Relaxed structures: CoSb3

One point defect at a time was put into CoSb3: Co vacancy; Sb-on-Co antisite; Sb vacancy. The perfect cell has 32 atoms. Its lattice was held, and the atoms relaxed.

A neutral Co vacancy in CoSb3 (Im-3), 32-atom cell, relaxed in PBE (VASP):
{"group": "R-3", "cell": {"a": 12.885, "c": 15.78}, "sites": [["Co", "3a", 0, 0, 0], ["Co", "9d", 0, 0.5, 0.5], ["Co", "9e", 0, 0.5, 0], ["Sb", "18f", 0.0043, 0.8358, 0.086], ["Sb", "18f", 0.0046, 0.8359, 0.5833], ["Sb", "18f", 0.0567, 0.4478, 0.3586], ["Sb", "18f", 0.0572, 0.2734, 0.1925]]}

A neutral Sb-on-Co antisite in CoSb3 (Im-3), 32-atom cell, relaxed in PBE (VASP):
{"group": "R-3", "cell": {"a": 12.885, "c": 15.78}, "sites": [["Co", "3a", 0, 0, 0], ["Co", "9d", 0, 0.5, 0.5], ["Co", "9e", 0, 0.5, 0], ["Sb", "3b", 0, 0, 0.5], ["Sb", "18f", 0.0038, 0.8357, 0.086], ["Sb", "18f", 0.011, 0.8134, 0.5887], ["Sb", "18f", 0.0536, 0.2656, 0.1951], ["Sb", "18f", 0.0552, 0.4485, 0.3588]]}

A neutral Sb vacancy in CoSb3 (Im-3), 32-atom cell, spin-polarized, relaxed in PBE (VASP):
31
Lattice="-9.1108 0 0 0 -9.1108 0 0 0 9.1108" pbc="T T T"
Sb -7.676 -6.068 0.014
Sb -1.468 -6.068 0.011
Sb -7.676 -3.043 0.014
Sb -1.468 -3.043 0.011
Sb -3.054 0 1.43
Sb -4.532 -6.02 1.5
Sb -4.532 -3.09 1.5
Sb -6.086 0 1.478
Co -2.304 -6.899 2.26
Co -6.835 -6.812 2.299
Co -6.835 -2.299 2.299
Co -2.304 -2.212 2.26
Sb -0.023 -7.611 3.072
Sb -0.023 -1.5 3.072
Sb -7.201 -4.555 3.191
Sb -6.016 -7.606 4.582
Sb -3.108 -7.58 4.555
Sb -6.016 -1.505 4.582
Sb -3.108 -1.531 4.555
Sb -1.587 -4.555 5.694
Sb -7.655 -4.555 6.038
Sb -0.017 -7.65 6.1
Sb -0.017 -1.461 6.1
Co -2.284 -6.814 6.836
Co -2.284 -2.296 6.836
Co -6.846 -6.837 6.853
Co -6.846 -2.273 6.853
Sb -4.56 -6.003 7.572
Sb -4.56 -3.108 7.572
Sb -3.041 0 7.638
Sb -6.075 0 7.677
